Computed properties of Hf5ZrFe2 (Cm)

Hf5ZrFe2 was modelled from Zr3Fe (Cmcm) by replacing 83.3% of the Zr by Hf in an ordered pattern.

We optimised the atoms and lattice with plane-wave r2SCAN in VASP, keeping the symmetry. For comparison we relaxed it with PBEsol (GPAW) and the machine-learned potential SevenNet-0.

Computing times, on virtual CPUs of a shared Intel Xeon server
Method | k-points | One run
r2SCAN (VASP) | 12×12×4 | not given
PBEsol (GPAW) | 12×12×4 | 4.5 min on 8 CPUs
SevenNet-0 | n/a | under 1 s on 1 CPU
One run is the wall time to compute the 8-atom cell from scratch, at fixed geometry with those k-points, plus any analysis of its bands, orbitals and charges, which differs between methods.

The properties listed below are for a state with no moment on Fe. The density of states is a broadened average over interpolated bands, and can be 20% or more from the value at the Fermi level itself.

The crystal is monoclinic (Cm). Its primitive cell in JSON:
{"lattice_angstrom": [[1.6111, -5.4149, -0.1917], [1.6111, 5.4149, 0.1917], [0.0, 0.3133, 8.8139]], "species": ["Fe", "Fe", "Hf", "Hf", "Hf", "Hf", "Hf", "Zr"], "fractional": [[0.2494, 0.7506, 0.2781], [0.7496, 0.2504, 0.7205], [0.9282, 0.0718, 0.2327], [0.0728, 0.9272, 0.7664], [0.646, 0.354, 0.0723], [0.3657, 0.6343, 0.5549], [0.633, 0.367, 0.4439], [0.3553, 0.6447, 0.9312]]}

Method | Formation energy (eV/atom) | Volume per atom (Å³) | Bulk modulus (GPa) | Density of states within 0.4 eV of E_F (states/eV per atom)
r2SCAN | −0.014 | 19.20 | n/a | 1.00
PBEsol | −0.156 | 18.74 | n/a | 1.18
SevenNet-0 | −0.178 | 19.58 | 97 | n/a

It has no band gap in r2SCAN, and the states at the Fermi level are mainly Hf d and Fe d.

At 0 K, SevenNet-0 finds no imaginary vibration in a supercell of 64 atoms.